Relaxed structures: Ba6O5F

In Ba6O5F, one O atom in 15 (site 3 of 3) was replaced by N, S or Cl. All runs used one cell of 36 atoms, in which the atoms and the lattice relaxed.

Ba6O5F (C2/m), relaxed in PBEsol:
{"group": "C2/m", "cell": {"a": 6.713, "b": 11.626, "c": 6.711, "beta": 109.61}, "sites": [["Ba", "4i", 0.2412, 0, 0.7592], ["Ba", "8j", 0.2434, 0.1723, 0.2469], ["F", "2d", 0, 0.5, 0.5], ["O", "2a", 0, 0, 0], ["O", "4g", 0, 0.3305, 0], ["O", "4h", 0, 0.1658, 0.5]]}

Ba6O5F (C2/m), relaxed in HSE06:
{"group": "C2/m", "cell": {"a": 6.774, "b": 11.73, "c": 6.771, "beta": 109.62}, "sites": [["Ba", "4i", 0.2403, 0, 0.76], ["Ba", "8j", 0.2425, 0.1729, 0.2465], ["F", "2d", 0, 0.5, 0.5], ["O", "2a", 0, 0, 0], ["O", "4g", 0, 0.3311, 0], ["O", "4h", 0, 0.1661, 0.5]]}

Ba6O5F (C2/m), relaxed in HSEsol:
{"group": "C2/m", "cell": {"a": 6.696, "b": 11.597, "c": 6.695, "beta": 109.61}, "sites": [["Ba", "4i", 0.2412, 0, 0.7592], ["Ba", "8j", 0.2432, 0.1724, 0.2467], ["F", "2d", 0, 0.5, 0.5], ["O", "2a", 0, 0, 0], ["O", "4g", 0, 0.331, 0], ["O", "4h", 0, 0.166, 0.5]]}

N substituting for O (site 3 of 3) in Ba6O5F (C2/m), 1 in 15, relaxed in r2SCAN:
36
Lattice="-1.1209 -5.8932 -6.4058 -1.1209 5.8932 -6.4058 9.0885 0 -6.4166" pbc="T T T"
F 2.329 -0.02 -16
O 5.703 1.958 -16.021
Ba 6.879 -3.865 -14.437
Ba 6.755 -0.01 -14.366
Ba 6.885 3.865 -14.412
O 7.942 1.99 -12.864
O 4.564 -3.897 -12.819
O 7.928 -2.007 -12.82
O 4.564 0.005 -12.819
O 1.187 1.99 -12.773
O 4.564 3.887 -12.819
Ba 2.374 -0.01 -11.272
Ba 2.25 -3.865 -11.2
Ba 5.657 -2.041 -11.249
Ba 5.664 2.036 -11.242
Ba 2.244 3.865 -11.226
O 3.471 -1.924 -9.59
F 0.02 0.025 -9.611
F 6.8 -0.02 -9.638
O 3.426 1.958 -9.616
O 0.02 3.881 -9.611
O 6.779 3.969 -9.642
Ba 4.586 -3.857 -7.99
Ba 1.175 -2.043 -7.996
Ba 1.2 2.035 -7.97
Ba 4.593 3.852 -7.982
Ba 4.47 0.004 -7.94
O 2.326 0.021 -6.397
O 9.045 0.021 -6.429
O 2.322 3.886 -6.412
Ba 0.113 0.017 -4.857
Ba 6.901 0.004 -4.886
Ba -0.039 -3.858 -4.845
Ba -0.014 3.85 -4.819
N 1.141 1.962 -3.205
Ba 2.169 0.017 -1.552

N substituting for O (site 3 of 3) in Ba6O5F (C2/m), 1 in 15, relaxed in PBEsol:
36
Lattice="-1.1092 -5.834 -6.3395 -1.1092 5.834 -6.3395 8.9972 0 -6.3508" pbc="T T T"
O 5.647 1.936 -15.856
F 2.308 -0.021 -15.834
Ba 6.806 -3.828 -14.29
Ba 6.816 3.827 -14.265
Ba 6.687 -0.01 -14.218
O 4.519 -3.852 -12.687
O 7.847 -1.995 -12.691
O 4.519 0.006 -12.687
O 7.863 1.975 -12.731
O 4.519 3.842 -12.687
O 1.175 1.975 -12.642
Ba 2.351 -0.01 -11.156
Ba 2.232 -3.828 -11.083
Ba 5.602 -2.021 -11.133
Ba 5.609 2.016 -11.125
Ba 2.223 3.827 -11.108
O 3.435 -1.9 -9.488
F 0.021 0.024 -9.511
F 6.731 -0.021 -9.539
O 3.392 1.936 -9.517
O 0.021 3.845 -9.511
O 6.713 3.934 -9.546
Ba 4.539 -3.818 -7.908
Ba 1.163 -2.021 -7.912
Ba 4.424 0.004 -7.858
Ba 1.188 2.014 -7.887
Ba 4.546 3.813 -7.901
O 8.953 0.024 -6.367
O 2.304 0.024 -6.327
O 2.301 3.839 -6.343
Ba -0.038 -3.82 -4.796
Ba 0.114 0.016 -4.808
Ba 6.832 0.004 -4.836
Ba -0.012 3.813 -4.771
N 1.13 1.939 -3.172
Ba 2.146 0.016 -1.535

N substituting for O (site 3 of 3) in Ba6O5F (C2/m), 1 in 15, relaxed in HSE06:
36
Lattice="-1.1183 -5.8853 -6.3948 -1.1183 5.8853 -6.3948 9.0816 0 -6.408" pbc="T T T"
F 2.337 -0.022 -15.976
O 5.702 1.957 -15.997
Ba 6.886 -3.855 -14.414
Ba 6.888 3.852 -14.386
Ba 6.744 -0.01 -14.336
O 4.563 -3.894 -12.798
O 7.922 -2.004 -12.799
O 4.563 0.005 -12.798
O 1.189 1.988 -12.751
O 7.938 1.988 -12.845
O 4.563 3.881 -12.798
Ba 2.383 -0.01 -11.261
Ba 2.241 -3.855 -11.182
Ba 5.65 -2.047 -11.234
Ba 5.655 2.042 -11.225
Ba 2.239 3.852 -11.211
O 3.472 -1.922 -9.574
F 0.023 0.03 -9.594
F 6.789 -0.022 -9.621
O 3.425 1.957 -9.6
O 0.023 3.873 -9.594
O 6.773 3.963 -9.628
Ba 4.59 -3.843 -7.976
Ba 1.177 -2.052 -7.985
Ba 1.205 2.042 -7.956
Ba 4.595 3.838 -7.968
Ba 4.457 0.003 -7.922
O 2.323 0.022 -6.386
O 9.04 0.022 -6.422
O 2.323 3.882 -6.403
Ba 6.906 0.003 -4.885
Ba -0.042 -3.844 -4.838
Ba 0.124 0.022 -4.85
Ba -0.014 3.834 -4.809
N 1.141 1.96 -3.2
Ba 2.158 0.022 -1.549

N substituting for O (site 3 of 3) in Ba6O5F (C2/m), 1 in 15, relaxed in HSEsol:
36
Lattice="-1.1063 -5.8197 -6.3256 -1.1063 5.8197 -6.3256 8.9772 0 -6.3375" pbc="T T T"
F 2.305 -0.021 -15.8
O 5.635 1.934 -15.822
Ba 6.796 -3.816 -14.259
Ba 6.673 -0.011 -14.187
Ba 6.802 3.816 -14.233
O 4.51 -3.849 -12.659
O 7.83 -1.982 -12.662
O 4.51 0.005 -12.659
O 7.846 1.964 -12.705
O 4.51 3.839 -12.659
O 1.174 1.964 -12.614
Ba 2.224 -3.816 -11.059
Ba 5.588 -2.017 -11.11
Ba 2.347 -0.011 -11.132
Ba 5.595 2.012 -11.103
Ba 2.217 3.816 -11.085
O 3.43 -1.899 -9.469
F 0.021 0.027 -9.49
F 6.715 -0.021 -9.519
O 3.385 1.934 -9.496
O 0.021 3.832 -9.49
O 6.696 3.92 -9.524
Ba 4.531 -3.808 -7.89
Ba 1.162 -2.02 -7.895
Ba 1.187 2.011 -7.869
Ba 4.538 3.802 -7.883
Ba 4.415 0.004 -7.84
O 8.934 0.022 -6.352
O 2.298 0.022 -6.316
O 2.295 3.837 -6.331
Ba -0.039 -3.809 -4.786
Ba 0.114 0.016 -4.797
Ba 6.818 0.004 -4.827
Ba -0.014 3.8 -4.76
N 1.127 1.937 -3.165
Ba 2.14 0.016 -1.532

S substituting for O (site 3 of 3) in Ba6O5F (C2/m), 1 in 15, relaxed in r2SCAN:
36
Lattice="-1.1255 -5.9208 -6.4725 -1.1255 5.9208 -6.4725 9.1454 0 -6.4868" pbc="T T T"
F 2.345 -0.009 -16.164
Ba 6.782 -0.002 -14.551
Ba 6.916 3.881 -14.604
Ba 6.772 -3.871 -14.439
Ba 0.028 -0.131 -14.386
O 4.596 -3.89 -12.954
O 4.596 0 -12.954
O 7.984 2.003 -13.022
O 4.596 3.915 -12.954
O 7.964 -2.028 -12.943
O 1.208 2.003 -12.887
Ba 2.421 -3.871 -11.47
Ba 2.411 -0.002 -11.358
Ba 5.703 2.048 -11.378
Ba 5.695 -2.014 -11.333
Ba 2.276 3.881 -11.305
O 6.812 3.998 -9.756
O 6.858 -3.957 -9.726
O 3.506 -1.923 -9.681
F 0.024 0.017 -9.711
F 6.847 -0.009 -9.745
O 3.46 1.964 -9.711
O 0.024 3.884 -9.711
Ba 4.615 -3.873 -8.059
Ba 4.531 -0.004 -8.054
Ba 1.199 2.024 -8.056
Ba 4.623 3.907 -8.104
Ba 1.324 -1.935 -7.968
O 2.354 0.019 -6.476
O 9.089 0.019 -6.488
O 2.354 3.893 -6.494
Ba 0.019 -0.131 -5.036
Ba -0.151 3.985 -4.982
Ba -0.027 -3.897 -4.894
Ba 6.913 -0.004 -4.91
S 1.149 1.953 -3.239

S substituting for O (site 3 of 3) in Ba6O5F (C2/m), 1 in 15, relaxed in PBEsol:
36
Lattice="-1.1128 -5.8584 -6.4017 -1.1128 5.8584 -6.4017 9.0491 0 -6.417" pbc="T T T"
F 2.323 -0.011 -15.986
O 5.675 1.94 -16.022
Ba 6.712 -0.003 -14.393
Ba 6.844 3.841 -14.447
Ba 6.703 -3.832 -14.287
Ba 0.025 -0.129 -14.23
O 7.902 1.986 -12.88
O 4.549 -3.843 -12.814
O 7.879 -2.013 -12.804
O 4.549 0 -12.814
O 4.549 3.869 -12.814
O 1.196 1.986 -12.747
Ba 2.395 -3.832 -11.34
Ba 5.645 2.026 -11.254
Ba 5.637 -1.993 -11.21
Ba 2.385 -0.003 -11.234
Ba 2.254 3.841 -11.181
O 6.744 3.958 -9.654
O 3.466 -1.9 -9.571
F 0.024 0.018 -9.605
F 6.775 -0.011 -9.641
O 3.423 1.94 -9.605
O 0.024 3.849 -9.605
Ba 4.565 -3.833 -7.972
Ba 4.482 -0.003 -7.965
Ba 1.187 2.002 -7.967
Ba 4.574 3.866 -8.016
Ba 1.308 -1.916 -7.882
O 2.331 0.022 -6.401
O 8.993 0.022 -6.423
O 2.332 3.845 -6.422
Ba 0.024 -0.129 -4.98
Ba 6.841 -0.003 -4.859
Ba -0.146 3.942 -4.927
Ba -0.026 -3.856 -4.841
S 1.137 1.932 -3.203

S substituting for O (site 3 of 3) in Ba6O5F (C2/m), 1 in 15, relaxed in HSE06:
36
Lattice="-1.1241 -5.9136 -6.4615 -1.1241 5.9136 -6.4615 9.1371 0 -6.4764" pbc="T T T"
F 2.353 -0.013 -16.141
Ba 6.917 3.869 -14.577
Ba 6.766 0.001 -14.52
Ba 6.777 -3.859 -14.407
Ba 0.02 -0.129 -14.359
O 7.973 1.999 -13.004
O 4.593 -3.888 -12.933
O 7.954 -2.02 -12.913
O 4.593 0.003 -12.933
O 1.212 1.999 -12.862
O 4.593 3.909 -12.933
Ba 2.408 -3.859 -11.459
Ba 5.693 2.055 -11.36
Ba 5.793 5.907 -11.368
Ba 5.686 -2.019 -11.313
Ba 2.419 0.001 -11.346
Ba 2.268 3.869 -11.289
O 6.852 -3.95 -9.707
O 3.507 -1.92 -9.666
F 0.024 0.026 -9.695
F 6.832 -0.013 -9.725
O 3.457 1.963 -9.697
O 0.024 3.872 -9.695
O 6.803 3.993 -9.738
Ba 4.623 3.895 -8.092
Ba 4.616 -3.859 -8.044
Ba 1.329 -1.945 -7.955
Ba 4.516 -0.007 -8.037
Ba 1.201 2.031 -8.043
O 2.348 0.015 -6.473
O 9.085 0.015 -6.47
O 2.356 3.894 -6.491
Ba 0.029 -0.129 -5.031
Ba -0.157 3.968 -4.973
Ba -0.029 -3.883 -4.885
S 1.148 1.949 -3.233

S substituting for O (site 3 of 3) in Ba6O5F (C2/m), 1 in 15, relaxed in HSEsol:
36
Lattice="-1.1105 -5.8454 -6.3895 -1.1105 5.8454 -6.3895 9.0301 0 -6.4048" pbc="T T T"
F 2.321 -0.011 -15.956
Ba 6.697 -0.002 -14.366
Ba 6.831 3.831 -14.419
Ba 6.687 -3.821 -14.256
Ba 0.027 -0.131 -14.201
O 7.884 1.975 -12.858
O 4.539 -3.842 -12.789
O 7.862 -2.002 -12.781
O 4.539 0 -12.789
O 4.539 3.866 -12.789
O 1.195 1.975 -12.721
Ba 2.392 -3.821 -11.322
Ba 5.624 -1.989 -11.188
Ba 2.381 -0.002 -11.212
Ba 5.633 2.023 -11.234
Ba 2.248 3.831 -11.159
O 6.772 -3.907 -9.604
O 3.463 -1.899 -9.555
F 0.024 0.021 -9.587
F 6.758 -0.011 -9.623
O 3.418 1.939 -9.585
O 0.024 3.836 -9.587
O 6.727 3.947 -9.634
Ba 4.557 -3.823 -7.955
Ba 1.186 2 -7.95
Ba 4.565 3.856 -8.001
Ba 1.309 -1.912 -7.862
Ba 4.472 -0.005 -7.949
O 2.327 0.022 -6.389
O 8.973 0.022 -6.411
O 2.328 3.843 -6.408
Ba 0.022 -0.131 -4.972
Ba 6.827 -0.005 -4.851
Ba -0.15 3.934 -4.922
Ba -0.027 -3.845 -4.834
S 1.135 1.93 -3.197

Cl substituting for O (site 3 of 3) in Ba6O5F (C2/m), 1 in 15, relaxed in r2SCAN:
36
Lattice="-1.1306 -5.9087 -6.4537 -1.1306 5.9087 -6.4537 9.1192 0 -6.4561" pbc="T T T"
F 2.302 0.003 -16.123
Ba 6.751 0 -14.499
Ba 6.884 3.872 -14.545
Ba 6.718 -3.864 -14.364
Ba 0.042 -0.152 -14.332
O 4.572 -3.884 -12.909
O 7.967 -2.019 -12.917
O 4.572 -0.001 -12.909
O 7.974 1.999 -12.936
O 4.572 3.914 -12.909
Ba 2.426 -3.864 -11.454
Ba 5.67 -2.003 -11.286
Ba 2.393 0 -11.319
Ba 5.674 2.041 -11.331
Ba 2.26 3.872 -11.273
Ba 5.761 5.902 -11.333
O 6.835 -3.948 -9.692
O 3.458 -1.943 -9.663
F 0.012 -0.006 -9.681
F 6.842 0.003 -9.695
O 3.44 1.961 -9.672
O 0.012 3.927 -9.681
O 6.817 3.966 -9.702
Ba 4.605 3.905 -8.078
Ba 4.601 -3.867 -8.033
Ba 4.513 -0.006 -8.032
Ba 1.182 2.016 -8.032
Ba 1.321 -1.908 -7.932
O 9.09 0.01 -6.464
O 2.301 -3.91 -6.429
O 2.315 0.01 -6.446
O 2.308 3.889 -6.448
Ba -0.017 -0.152 -5.03
Ba -0.165 4 -4.977
Ba -0.027 -3.892 -4.876
Cl 1.143 1.946 -3.227

Cl substituting for O (site 3 of 3) in Ba6O5F (C2/m), 1 in 15, relaxed in PBEsol:
36
Lattice="-1.1181 -5.8451 -6.3834 -1.1181 5.8451 -6.3834 9.02 0 -6.3862" pbc="T T T"
F 2.277 0.002 -15.947
Ba 6.808 3.831 -14.387
Ba 6.68 -0.001 -14.342
Ba 6.648 -3.823 -14.212
Ba 0.038 -0.148 -14.179
O 4.523 -3.837 -12.769
O 7.881 -2.002 -12.776
O 4.523 -0.002 -12.769
O 7.889 1.982 -12.794
O 4.523 3.867 -12.769
Ba 2.397 -3.823 -11.325
Ba 5.61 -1.981 -11.164
Ba 2.366 -0.001 -11.196
Ba 5.614 2.018 -11.207
Ba 2.237 3.831 -11.15
Ba 5.7 5.839 -11.21
O 6.761 -3.908 -9.587
O 3.419 -1.92 -9.557
F 0.013 -0.006 -9.576
F 6.769 0.002 -9.591
O 3.402 1.937 -9.567
O 0.013 3.89 -9.576
O 6.744 3.925 -9.597
Ba 4.554 3.864 -7.99
Ba 4.55 -3.827 -7.948
Ba 4.464 -0.006 -7.944
Ba 1.169 1.994 -7.945
Ba 1.303 -1.89 -7.848
O 2.275 -3.863 -6.36
O 2.29 0.011 -6.376
O 8.992 0.011 -6.395
O 2.282 3.843 -6.378
Ba -0.013 -0.148 -4.972
Ba -0.16 3.955 -4.92
Ba -0.026 -3.851 -4.823
Cl 1.131 1.924 -3.192

Cl substituting for O (site 3 of 3) in Ba6O5F (C2/m), 1 in 15, relaxed in HSE06:
36
Lattice="-1.13 -5.9009 -6.4437 -1.13 5.9009 -6.4437 9.1068 0 -6.4449" pbc="T T T"
F 2.301 0.001 -16.1
Ba 6.732 0.001 -14.471
Ba 6.88 3.86 -14.52
Ba 6.716 -3.851 -14.334
Ba 0.031 -0.15 -14.304
O 4.565 -3.88 -12.888
O 7.953 -2.011 -12.888
O 4.565 0.002 -12.888
O 1.171 1.995 -12.859
O 7.959 1.995 -12.918
O 4.565 3.907 -12.888
Ba 2.414 -3.851 -11.443
Ba 5.657 -2.007 -11.268
Ba 2.397 0.001 -11.306
Ba 5.661 2.047 -11.314
Ba 2.249 3.86 -11.256
Ba 5.762 5.893 -11.318
O 6.824 -3.941 -9.673
F 0.011 -0.001 -9.666
F 6.828 0.001 -9.677
O 3.435 1.96 -9.659
O 0.011 3.916 -9.666
O 6.803 3.962 -9.684
O 3.457 -1.939 -9.648
Ba 4.602 3.894 -8.065
Ba 4.598 -3.854 -8.019
Ba 4.497 -0.008 -8.015
Ba 1.183 2.021 -8.018
Ba 1.322 -1.917 -7.918
O 2.31 0.005 -6.446
O 9.079 0.005 -6.443
O 2.306 3.89 -6.445
Ba -0.009 -0.15 -5.027
Ba -0.17 3.984 -4.969
Ba -0.031 -3.88 -4.87
Cl 1.141 1.941 -3.222

Cl substituting for O (site 3 of 3) in Ba6O5F (C2/m), 1 in 15, relaxed in HSEsol:
36
Lattice="-1.1166 -5.8322 -6.3698 -1.1166 5.8322 -6.3698 8.9993 0 -6.371" pbc="T T T"
F 2.273 0.001 -15.912
Ba 6.794 3.822 -14.355
Ba 6.663 -0.002 -14.31
Ba 6.631 -3.814 -14.18
Ba 0.036 -0.148 -14.147
O 7.867 1.971 -12.768
O 4.511 -3.835 -12.74
O 7.86 -1.992 -12.75
O 4.511 -0.002 -12.74
O 1.154 1.971 -12.713
O 4.511 3.863 -12.74
Ba 2.39 -3.814 -11.301
Ba 2.358 -0.002 -11.17
Ba 5.599 2.015 -11.183
Ba 5.687 5.826 -11.186
Ba 5.595 -1.978 -11.14
Ba 2.228 3.822 -11.125
O 6.744 -3.897 -9.566
F 0.011 -0.003 -9.555
F 6.748 0.001 -9.568
O 0.011 3.877 -9.555
O 6.725 3.915 -9.575
O 3.413 -1.917 -9.536
O 3.394 1.935 -9.545
Ba 4.543 3.854 -7.971
Ba 4.539 -3.817 -7.928
Ba 4.451 -0.007 -7.925
Ba 1.166 1.992 -7.925
Ba 1.299 -1.886 -7.827
O 2.287 0.012 -6.36
O 8.968 0.012 -6.381
O 2.278 3.84 -6.361
Ba -0.014 -0.148 -4.963
Ba -0.161 3.946 -4.913
Ba -0.028 -3.84 -4.815
Cl 1.128 1.921 -3.185
